Relaxed structures: SnGe4Se2Te3

One point defect at a time was put into SnGe4Se2Te3: Ge-on-Se antisite (site 2 of 2); Te vacancy (site 1 of 3); H interstitial. The perfect cell has 30 atoms. Its lattice was held, and the atoms relaxed.

SnGe4Se2Te3 (Cm), relaxed in r2SCAN (VASP):
{"group": "Cm", "cell": {"a": 7.781, "b": 4.149, "c": 17.021, "beta": 95.87}, "sites": [["Ge", "2a", 0.015, 0, 0.0134], ["Ge", "2a", 0.2117, 0, 0.5787], ["Ge", "2a", 0.32, 0.5, 0.3981], ["Ge", "2a", 0.4199, 0, 0.217], ["Se", "2a", 0.0525, 0, 0.3008], ["Se", "2a", 0.4499, 0, 0.4828], ["Sn", "2a", 0.0955, 0.5, 0.7966], ["Te", "2a", 0.1665, 0.5, 0.1094], ["Te", "2a", 0.2657, 0, 0.9058], ["Te", "2a", 0.3565, 0.5, 0.6764]]}

A neutral Ge-on-Se antisite (site 2 of 2) in SnGe4Se2Te3 (Cm), 30-atom cell, relaxed in r2SCAN (VASP):
30
Lattice="3.8906 -6.2238 0.007 -3.8906 -6.2238 -0.007 1.7723 0 -16.9287" pbc="T T T"
Te -0.411 -8.295 -15.303
Te 3.442 -6.224 -15.336
Te -0.411 -4.152 -15.303
Sn 0.686 -10.383 -13.487
Sn 0.686 -2.064 -13.487
Sn 0.73 -6.224 -13.346
Te 2.32 -8.312 -11.491
Te 2.32 -4.136 -11.491
Te -1.583 -6.224 -11.414
Ge 3.044 -6.224 -9.84
Ge -0.559 -8.166 -9.681
Ge -0.559 -4.281 -9.681
Ge 1.032 -6.224 -8.27
Se 1.257 -10.404 -8.155
Se 1.257 -2.044 -8.155
Ge 1.96 -8.22 -6.841
Ge -1.72 -6.224 -6.762
Ge 1.96 -4.227 -6.841
Se 0.131 -8.323 -5.089
Se 4.001 -6.224 -5.096
Se 0.131 -4.125 -5.089
Ge 1.028 -10.409 -3.708
Ge 1.059 -6.224 -3.692
Ge 1.028 -2.039 -3.708
Te -1.073 -10.383 -1.86
Te -1.073 -2.064 -1.86
Te -1.053 -6.224 -1.837
Ge -0.049 -8.319 -0.204
Ge 3.821 -6.224 -0.24
Ge -0.049 -4.129 -0.204

A neutral Ge-on-Se antisite (site 2 of 2) in SnGe4Se2Te3 (Cm), 30-atom cell, relaxed in PBEsol (GPAW):
30
Lattice="3.6467 -6.1769 -0.0619 -3.6467 -6.1769 0.0619 1.961 0 -16.8431" pbc="T T T"
Te 3.433 -6.177 -15.355
Te -0.216 -8.23 -15.254
Te -0.216 -4.124 -15.254
Sn 0.894 -10.298 -13.348
Sn 0.965 -6.177 -13.264
Sn 0.894 -2.055 -13.348
Te 2.304 -8.258 -11.407
Te 2.304 -4.096 -11.407
Te -1.339 -6.177 -11.347
Ge 3.216 -6.177 -9.713
Ge -0.247 -8.105 -9.567
Ge -0.247 -4.249 -9.567
Se 1.238 -10.318 -8.165
Ge 1.108 -6.177 -8.207
Se 1.238 -2.036 -8.165
Ge 2.072 -8.184 -6.764
Ge 2.072 -4.169 -6.764
Ge -1.391 -6.177 -6.697
Se 3.737 -6.177 -5.173
Se 0.093 -8.243 -5.101
Se 0.093 -4.111 -5.101
Ge 1.089 -10.33 -3.686
Ge 1.132 -6.177 -3.7
Ge 1.089 -2.024 -3.686
Te 2.586 -8.23 -1.932
Te -1.056 -6.177 -1.864
Te 2.586 -4.124 -1.932
Ge 0.046 -8.256 -0.192
Ge -3.602 -6.177 -0.16
Ge 0.046 -4.098 -0.192

A neutral Te vacancy (site 1 of 3) in SnGe4Se2Te3 (Cm), 30-atom cell, relaxed in r2SCAN (VASP):
29
Lattice="3.8906 -6.2238 0.007 -3.8906 -6.2238 -0.007 1.7723 0 -16.9287" pbc="T T T"
Te 3.435 -6.224 -15.468
Te -0.362 -8.226 -15.363
Te -0.362 -4.222 -15.363
Sn 0.809 -10.238 -13.469
Sn 0.809 -2.209 -13.469
Sn 0.729 -6.224 -13.43
Te 2.377 -8.362 -11.556
Te 2.377 -4.086 -11.556
Te -1.523 -6.224 -11.467
Ge 3.082 -6.224 -9.848
Ge -0.404 -8.124 -9.747
Ge -0.404 -4.324 -9.747
Se 1.037 -6.224 -8.392
Se 1.416 -10.54 -8.188
Se 1.416 -1.908 -8.188
Ge 2.196 -8.593 -6.646
Ge -1.762 -6.224 -6.645
Ge 2.196 -3.855 -6.646
Se 3.784 -6.224 -5.314
Se 0.108 -8.695 -5.121
Se 0.108 -3.753 -5.121
Ge 0.841 -10.664 -3.737
Ge 0.841 -1.784 -3.737
Ge 0.618 -6.224 -2.611
Te 2.55 -8.199 -1.994
Te 2.55 -4.249 -1.994
Ge 3.746 -6.224 -0.419
Ge 0.057 -7.774 -0.164
Ge 0.057 -4.673 -0.164

A neutral Te vacancy (site 1 of 3) in SnGe4Se2Te3 (Cm), 30-atom cell, relaxed in PBEsol (GPAW):
29
Lattice="3.6467 -6.1769 -0.0619 -3.6467 -6.1769 0.0619 1.961 0 -16.8431" pbc="T T T"
Te -0.24 -8.242 -15.388
Te 3.443 -6.177 -15.435
Te -0.24 -4.111 -15.388
Sn 0.884 -6.177 -13.438
Sn 0.995 -10.21 -13.346
Sn 0.995 -2.144 -13.346
Te 2.352 -8.236 -11.443
Te -1.34 -6.177 -11.4
Te 2.352 -4.117 -11.443
Ge -0.208 -8.173 -9.664
Ge 3.338 -6.177 -9.688
Ge -0.208 -4.181 -9.664
Se 1.257 -10.347 -8.205
Se 1.177 -6.177 -8.227
Se 1.257 -2.007 -8.205
Ge 2.224 -8.331 -6.626
Ge -1.537 -6.177 -6.641
Ge 2.224 -4.022 -6.626
Se 3.645 -6.177 -5.294
Se 0.101 -8.414 -5.065
Se 0.101 -3.939 -5.065
Ge 1.05 -10.347 -3.72
Ge 1.05 -2.007 -3.72
Ge 0.713 -6.177 -2.735
Te 2.514 -8.22 -1.97
Te 2.514 -4.134 -1.97
Ge 0.077 -7.924 -0.3
Ge 0.077 -4.43 -0.3
Ge -3.568 -6.177 -0.143

A neutral H interstitial in SnGe4Se2Te3 (Cm), 30-atom cell, relaxed in r2SCAN (VASP):
31
Lattice="3.8906 -6.2238 0.007 -3.8906 -6.2238 -0.007 1.7723 0 -16.9287" pbc="T T T"
Te 3.498 -6.055 -15.488
Te -0.392 -4.318 -15.495
Te -0.592 -8.298 -15.406
H 2.148 -8.298 -13.949
Sn 0.718 -10.243 -13.564
Sn 3.986 -8.298 -13.592
Sn 0.718 -6.354 -13.564
Te -1.587 -6.228 -11.49
Te 2.304 -4.145 -11.483
Te 2.218 -8.298 -11.064
Ge -0.667 -8.298 -9.869
Ge 3.275 -6.152 -9.724
Ge -0.615 -4.221 -9.731
Se 1.205 -2.075 -8.153
Se 1.27 -10.438 -8.098
Se 1.27 -6.159 -8.098
Ge 2.189 -8.298 -6.742
Ge -1.78 -6.262 -6.723
Ge 2.11 -4.111 -6.716
Se 0.204 -8.298 -5.103
Se 4.015 -6.23 -5.097
Se 0.125 -4.143 -5.104
Ge 1.081 -10.34 -3.687
Ge 1.081 -6.257 -3.687
Ge 1.011 -2.075 -3.702
Te -1.056 -10.336 -1.916
Te 2.789 -8.298 -1.912
Te -1.056 -6.26 -1.916
Ge 3.859 -6.181 -0.302
Ge -0.032 -4.192 -0.309
Ge -0.131 -8.298 -0.193

A neutral H interstitial in SnGe4Se2Te3 (Cm), 30-atom cell, relaxed in PBEsol (GPAW):
31
Lattice="3.6467 -6.1769 -0.0619 -3.6467 -6.1769 0.0619 1.961 0 -16.8431" pbc="T T T"
Te -0.341 -8.236 -15.366
Te 3.478 -6.049 -15.437
Te -0.169 -4.246 -15.375
H 2.235 -8.236 -13.907
Sn 0.996 -10.124 -13.425
Sn 0.996 -6.348 -13.425
Sn 0.551 -2.059 -13.44
Te -1.362 -6.184 -11.373
Te 2.285 -4.111 -11.435
Te 2.269 -8.236 -11.099
Ge -0.35 -8.236 -9.719
Ge 3.368 -6.093 -9.706
Ge -0.278 -4.202 -9.644
Se 1.233 -10.313 -8.107
Se 1.233 -6.159 -8.107
Se 1.188 -2.059 -8.111
Ge 2.216 -8.236 -6.729
Ge 2.166 -4.107 -6.696
Ge -1.481 -6.188 -6.634
Se 3.739 -6.173 -5.154
Se 0.13 -8.236 -5.096
Se 0.092 -4.122 -5.092
Ge 1.115 -10.28 -3.688
Ge 1.115 -6.192 -3.688
Ge 1.099 -2.059 -3.689
Te 2.573 -8.236 -1.97
Te 2.593 -4.088 -1.962
Te -1.054 -6.207 -1.9
Ge 0.039 -12.331 -0.291
Ge 0.039 -4.141 -0.291
Ge 0.014 -8.236 -0.173
